Monoclinic Bi4SiGeO10 from first principles

Bi4SiGeO10 was modelled from Bi2SiO5 (Cmc21) by replacing 50% of the Si by Ge in an ordered pattern.

Method
Structure relaxed by r2SCAN in the program VASP. Also run on that structure: G0W0@HSE06 (VASP).

Computing times, on virtual CPUs of a shared Intel Xeon server
Method | k-points | One run
r2SCAN (VASP) | 5×5×5 | 3.6 min on 8 CPUs
SCAN (VASP) | 5×5×5 | 5.4 min on 8 CPUs
mTASK (VASP) | 5×5×5 | 3.8 min on 6 CPUs
HSE06 (VASP) | 3×3×3 | 19 min on 16 CPUs
G0W0@HSE06 (VASP) | 2×2×2 | 35 min on 16 CPUs
evGW@r2SCAN (VASP) | 2×2×2 | 16 min on 16 CPUs
One run is the wall time to compute the 16-atom cell from scratch, at fixed geometry with those k-points, plus any analysis of its bands, orbitals and charges, which differs between methods.

The G0W0@HSE06 gap is rough, as its basis and k-mesh aren't fully converged. Spin-orbit coupling is left out of the properties listed below, though the crystal holds Bi. Optical values are for the mean permittivity over polarisations, from direct transitions, broadened by 0.1 eV or more, and lack excitons, local fields and phonons. They have a k-mesh of their own (8×8×8), which can leave them a few per cent off. For G0W0@HSE06 they come from the transitions of r2SCAN, all moved by the difference between the direct gaps, which can jump by a few tenths of an eV where that gap changes its k-point or its bands. The onset of absorption is not the band gap. In tests on known crystals, it was typically 23% too low in PBEsol and 8% too low in r2SCAN.

Properties
Band gap (eV): r2SCAN gives 3.15, G0W0@HSE06 gives 4.29
Formation energy (eV/atom): r2SCAN gives −1.789
Volume per atom (Å³): r2SCAN gives 14.35
Onset of strong absorption (10 per μm), in eV: r2SCAN gives 4.58, G0W0@HSE06 gives 5.63

In r2SCAN the valence edge is mainly O p. evGW@r2SCAN tends to overestimate gaps. The self-consistent evGW@r2SCAN in the program VASP gives a band gap of 4.23 eV.

Stability
At 0 K, the machine-learned potential MACE-MPA-0 finds no imaginary vibration in a supercell of 32 atoms. Its r2SCAN energy of mixing from Bi2SiO5 and Bi2GeO5 in the Cmc21 structure is +3 meV/atom.

Structure
{"space_group": "Cm (No. 8)", "abc_angstrom": [5.507, 15.478, 5.386], "angles": [90, 90.09, 90], "sites": [["O", "2a", 0.5449, 0, 0.75], ["O", "2a", 0.4334, 0, 0.2306], ["O", "4b", 0.3282, 0.4024, 0.4136], ["O", "4b", 0.1672, 0.0895, 0.9089], ["O", "4b", 0.018, 0.2484, 0.2237], ["O", "4b", 0.4918, 0.2511, 0.7248], ["Ge", "2a", 0.6795, 0, 0.4497], ["Si", "2a", 0.3132, 0, 0.9481], ["Bi", "4b", 0.2854, 0.3337, 0.9982], ["Bi", "4b", 0.2241, 0.1673, 0.4996]]}